Magnetic moments of DyMn8As2P3 (Pmmn)

The starting structure is that of EuCo8P5 (Pmmn), with Eu replaced by Dy, Co replaced by Mn, and the P on one of its sites replaced by As.

VASP relaxed the atoms and the lattice in PBE, with PBE PAW potentials (P, Mn_pv, As, Dy_3), a 520 eV cutoff, Gaussian smearing of 0.1 eV and 8×3×3 k-points along the computed cell's own vectors. The spins are collinear and spin–orbit coupling is left out, so no moment has an orbital part. An atom's moment is the part within a sphere round it, so the atoms' moments needn't add up to the cell's. In a test, such moments on V to Ni lay typically 0.2 to 0.4 μB from measured ordered moments.

Computing times, on virtual CPUs of a shared server
Method | k-points | Work | Runs | Total CPU time
PBE (VASP) | 8×3×3 | 1 cell of 28 atoms, relaxed | 4 | 19 h
A total includes any relaxation, mostly from another method's geometry, and further runs for band edges, spin states, other properties or references, whose cells and meshes can differ.

The 4f electrons of Dy are frozen in the core, as in Dy³⁺, so no computed moment includes theirs. By Hund's rules the free ion has 10 μB, from spin and orbit together, and a crystal's field can lower that. The PBE formation energy is against the pure elements, each relaxed by the same method, and has no fitted corrections. In a test on known compounds, such values lay typically 0.05 eV per atom from measured enthalpies, and over 0.18 in one case of ten. It doesn't show whether the crystal is stable against other compounds.

The crystal is orthorhombic (Pmmn). Its 28-atom cell in extended XYZ format, in Å:
28
Lattice="3.5259 0 0 0 10.8858 0 0 0 9.8609" pbc="T T T"
P 0 4.221 0.544
P 0 0 6.183
P 1.763 1.221 9.317
P 0 6.664 0.544
P 1.763 5.443 3.678
P 1.763 9.664 9.317
Mn 0 1.824 4.805
Mn 0 5.443 5.24
Mn 1.763 2.833 0.986
Mn 1.763 3.619 5.056
Mn 1.763 5.443 1.431
Mn 1.763 1.588 6.963
Mn 1.763 0 4.621
Mn 0 7.031 2.898
Mn 0 0 8.43
Mn 0 3.855 2.898
Mn 1.763 7.267 5.056
Mn 1.763 9.298 6.963
Mn 0 2.609 8.875
Mn 1.763 8.052 0.986
Mn 0 9.062 4.805
Mn 0 8.276 8.875
As 0 7.412 6.686
As 1.763 1.969 3.175
As 1.763 8.917 3.175
As 0 3.474 6.686
Dy 1.763 5.443 8.255
Dy 0 0 1.606

Spin moments in μB, without the 4f electrons of Dy, in the same order of atoms:
PBE: −0.03 −0.07 −0.03 −0.03 −0.07 −0.03 1.94 2.05 1.20 1.94 −1.02 2.67 2.05 2.67 −1.02 2.67 1.94 2.67 1.20 1.20 1.94 1.20 −0.08 −0.08 −0.08 −0.08 −0.08 −0.08

Net spin moment of the 28-atom cell, without the 4f electrons of Dy: PBE gives 24.86 μB
Formation energy: PBE gives −0.496 eV/atom
Volume: PBE gives 13.52 Å³ per atom

In PBE the state given has antiparallel spins that don't cancel, and no gap or one of under 0.1 eV. Its spins started with sizes of 4 μB on Mn. The crystal was relaxed from a start with parallel spins. No other order was tried, so the true one is left open. The relaxation kept the symmetry of the atoms and their starting spins. Any distortions of under 0.02 Å were then averaged out.